Relaxed structures: HgSnNP

Films of HgSnNP with (11-20) faces were cut to different thicknesses. Each has the bulk's composition, and bare surfaces. Indices refer to the conventional cell of the ordered crystal (P3m1). The in-plane lattice was held at the bulk's, and all atoms relaxed.

The (11-20) surface of HgSnNP (P3m1), 3.9 Å film, relaxed in PBE (VASP):
8
Lattice="6.538 0 0 0 6.8123 0 0 0 14.9665" pbc="T T F"
P 4.173 5.424 6.083
N 1.081 3.572 6.811
Hg 6.401 5.606 7.058
Sn 2.991 3.565 7.273
Sn 2.991 0.158 7.694
Hg 6.401 2.199 7.908
N 1.081 0.166 8.156
P 4.173 2.018 8.883

The (11-20) surface of HgSnNP (P3m1), 5.9 Å film, relaxed in PBE (VASP):
12
Lattice="6.538 0 0 0 6.8123 0 0 0 16.9331" pbc="T T F"
P 4.041 5.917 6.209
Sn 2.981 3.67 6.674
N 1.022 3.494 6.764
Hg 6.359 5.334 6.822
Hg 0.379 2.025 8.467
P 4.22 2.232 8.467
N 0.96 6.683 8.467
Sn 3.031 6.726 8.467
Hg 6.359 5.334 10.111
N 1.022 3.494 10.169
Sn 2.981 3.67 10.259
P 4.041 5.917 10.724

The (11-20) surface of HgSnNP (P3m1), 7.9 Å film, relaxed in PBE (VASP):
16
Lattice="6.538 0 0 0 6.8123 0 0 0 18.8996" pbc="T T F"
P 4.023 5.82 6.167
Sn 2.942 3.648 6.763
N 0.961 3.658 6.798
Hg 6.271 5.571 7.134
Hg 0.443 1.964 8.013
Sn 2.992 6.732 8.356
P 4.183 2.208 8.483
N 0.938 6.731 8.588
N 0.938 3.325 10.312
P 4.183 5.614 10.417
Sn 2.992 3.326 10.544
Hg 0.443 5.37 10.886
Hg 6.271 2.165 11.766
Sn 2.942 0.242 12.136
N 0.961 0.252 12.101
P 4.023 2.414 12.732
